Relaxed structures: Zn4S3Se

In Zn4S3Se, a fraction x of the S atoms was replaced by Te. Every composition used one cell of 8 atoms with 3 of these sites, and the atoms and the lattice relaxed.

Zn4S3Se (Amm2), relaxed in PBEsol (VASP):
{"group": "Amm2", "cell": {"a": 3.838, "b": 7.68, "c": 10.857}, "sites": [["S", "2b", 0.5, 0, 0.3753], ["S", "4d", 0, 0.2488, 0.625], ["Se", "2b", 0.5, 0, 0.8744], ["Zn", "2a", 0, 0, 0.0074], ["Zn", "2a", 0, 0, 0.4994], ["Zn", "4e", 0.5, 0.2425, 0.2467]]}

Zn4S3Se (Amm2), relaxed in LDA (SIESTA):
{"group": "Amm2", "cell": {"a": 3.782, "b": 7.579, "c": 10.718}, "sites": [["S", "2b", 0.5, 0, 0.3754], ["S", "4d", 0, 0.2481, 0.625], ["Se", "2b", 0.5, 0, 0.8742], ["Zn", "2a", 0, 0, 0.009], ["Zn", "2a", 0, 0, 0.4991], ["Zn", "4e", 0.5, 0.2412, 0.2462]]}

Zn4TeS2Se (Pm), relaxed in PBEsol (VASP):
{"group": "Pm", "cell": {"a": 6.866, "b": 3.971, "c": 6.879, "beta": 109.35}, "sites": [["S", "1a", 0.8743, 0, 0.6243], ["S", "1b", 0.3737, 0.5, 0.6221], ["Se", "1b", 0.8774, 0.5, 0.1285], ["Te", "1a", 0.3753, 0, 0.1275], ["Zn", "1a", 0.5086, 0, 0.5246], ["Zn", "1a", 0.9813, 0, 0.9831], ["Zn", "1b", 0.0027, 0.5, 0.5129], ["Zn", "1b", 0.5067, 0.5, 0.977]]}

Zn4TeS2Se (Pm), relaxed in LDA (SIESTA):
{"group": "Pm", "cell": {"a": 6.762, "b": 3.909, "c": 6.795, "beta": 109.31}, "sites": [["S", "1a", 0.8733, 0, 0.6235], ["S", "1b", 0.373, 0.5, 0.6199], ["Se", "1b", 0.8799, 0.5, 0.1327], ["Te", "1a", 0.3746, 0, 0.1267], ["Zn", "1a", 0.5086, 0, 0.5257], ["Zn", "1a", 0.9776, 0, 0.9802], ["Zn", "1b", 0.0043, 0.5, 0.5181], ["Zn", "1b", 0.5087, 0.5, 0.9734]]}

Zn4Te2SSe (Amm2), relaxed in LDA (SIESTA):
{"group": "Amm2", "cell": {"a": 4.047, "b": 8.101, "c": 11.339}, "sites": [["S", "2b", 0.5, 0, 0.3779], ["Se", "2b", 0.5, 0, 0.8716], ["Te", "4d", 0, 0.2498, 0.1251], ["Zn", "2a", 0, 0, 0.484], ["Zn", "2a", 0, 0, 0.9879], ["Zn", "4e", 0.5, 0.2379, 0.2642]]}

Zn4Te3Se (Amm2), relaxed in LDA (SIESTA):
{"group": "Amm2", "cell": {"a": 4.168, "b": 8.323, "c": 11.748}, "sites": [["Se", "2b", 0.5, 0, 0.8764], ["Te", "2b", 0.5, 0, 0.3734], ["Te", "4d", 0, 0.2487, 0.1252], ["Zn", "2a", 0, 0, 0.5001], ["Zn", "2a", 0, 0, 0.99], ["Zn", "4e", 0.5, 0.2376, 0.7549]]}
